Relaxed structures: Pt3Cu5

In Pt3Cu5, every Cu atom was replaced by Al or Ag. Each began in the structure of Pt3Cu5, and the atoms and the lattice relaxed within its symmetry.

Pt3Cu5 (Cmmm), relaxed in PBEsol:
{"group": "Cmmm", "cell": {"a": 7.205, "b": 7.539, "c": 3.78}, "sites": [["Cu", "2b", 0, 0.5, 0], ["Cu", "4e", 0.25, 0.25, 0], ["Cu", "4h", 0.2499, 0, 0.5], ["Pt", "2a", 0, 0, 0], ["Pt", "4j", 0, 0.2592, 0.5]]}

Pt3Al5 (Cmmm), relaxed in PBEsol:
{"group": "Cmmm", "cell": {"a": 7.358, "b": 8.053, "c": 3.917}, "sites": [["Al", "2b", 0, 0.5, 0], ["Al", "4e", 0.25, 0.25, 0], ["Al", "4h", 0.2285, 0, 0.5], ["Pt", "2a", 0, 0, 0], ["Pt", "4j", 0, 0.2762, 0.5]]}

Pt3Ag5 (Cmmm), relaxed in PBEsol:
{"group": "Cmmm", "cell": {"a": 7.9, "b": 8.136, "c": 3.957}, "sites": [["Ag", "2b", 0, 0.5, 0], ["Ag", "4e", 0.25, 0.25, 0], ["Ag", "4j", 0, 0.2539, 0.5], ["Pt", "2a", 0, 0, 0], ["Pt", "4h", 0.242, 0, 0.5]]}

Pt3Al5 (Cmmm), held on the lattice of Pt3Cu5, relaxed in r2SCAN:
{"group": "Cmmm", "cell": {"a": 7.229, "b": 7.58, "c": 3.803}, "sites": [["Al", "2b", 0, 0.5, 0], ["Al", "4e", 0.25, 0.25, 0], ["Al", "4h", 0.2342, 0, 0.5], ["Pt", "2a", 0, 0, 0], ["Pt", "4j", 0, 0.271, 0.5]]}

Pt3Al5 (Cmmm), held on the lattice of Pt3Cu5, relaxed in PBEsol:
{"group": "Cmmm", "cell": {"a": 7.205, "b": 7.538, "c": 3.78}, "sites": [["Al", "2b", 0, 0.5, 0], ["Al", "4e", 0.25, 0.25, 0], ["Al", "4h", 0.2346, 0, 0.5], ["Pt", "2a", 0, 0, 0], ["Pt", "4j", 0, 0.2703, 0.5]]}
